Relaxed structures: GeSi3

In GeSi3, one Ge atom in 9 (site 3 of 3) was replaced by N or As. All runs used one cell of 36 atoms, in which the atoms and the lattice relaxed.

GeSi3 (P3), relaxed in PBE (Quantum ESPRESSO):
{"group": "P3", "cell": {"a": 6.746, "c": 6.434}, "sites": [["Ge", "1b", "1/3", "2/3", 0.0575], ["Ge", "1b", "1/3", "2/3", 0.4443], ["Ge", "1c", "2/3", "1/3", 0.4352], ["Si", "1a", 0, 0, 0.0651], ["Si", "1a", 0, 0, 0.4363], ["Si", "1c", "2/3", "1/3", 0.0567], ["Si", "3d", 0.3276, 0.0018, 0.5659], ["Si", "3d", 0.3317, 0.006, 0.9357]]}

As substituting for Ge (site 3 of 3) in GeSi3 (P3), 1 in 9, relaxed in PBE (Quantum ESPRESSO):
{"group": "R3", "cell": {"a": 11.698, "c": 19.263}, "sites": [["As", "3a", 0, 0, 0.1489], ["Ge", "3a", 0, 0, 0.0165], ["Ge", "3a", 0, 0, 0.3519], ["Ge", "3a", 0, 0, 0.4814], ["Ge", "3a", 0, 0, 0.6856], ["Ge", "3a", 0, 0, 0.8149], ["Ge", "9b", 0.0002, 0.3324, 0.4783], ["Si", "9b", 0.0002, 0.334, 0.0186], ["Si", "9b", 0.0003, 0.6661, 0.0215], ["Si", "9b", 0.0011, 0.6669, 0.1452], ["Si", "9b", 0.2157, 0.7787, 0.8557], ["Si", "9b", 0.2175, 0.7757, 0.5225], ["Si", "9b", 0.2179, 0.7762, 0.1888], ["Si", "9b", 0.218, 0.7802, 0.6458], ["Si", "9b", 0.2189, 0.7795, 0.9787], ["Si", "9b", 0.2192, 0.7792, 0.3119]]}
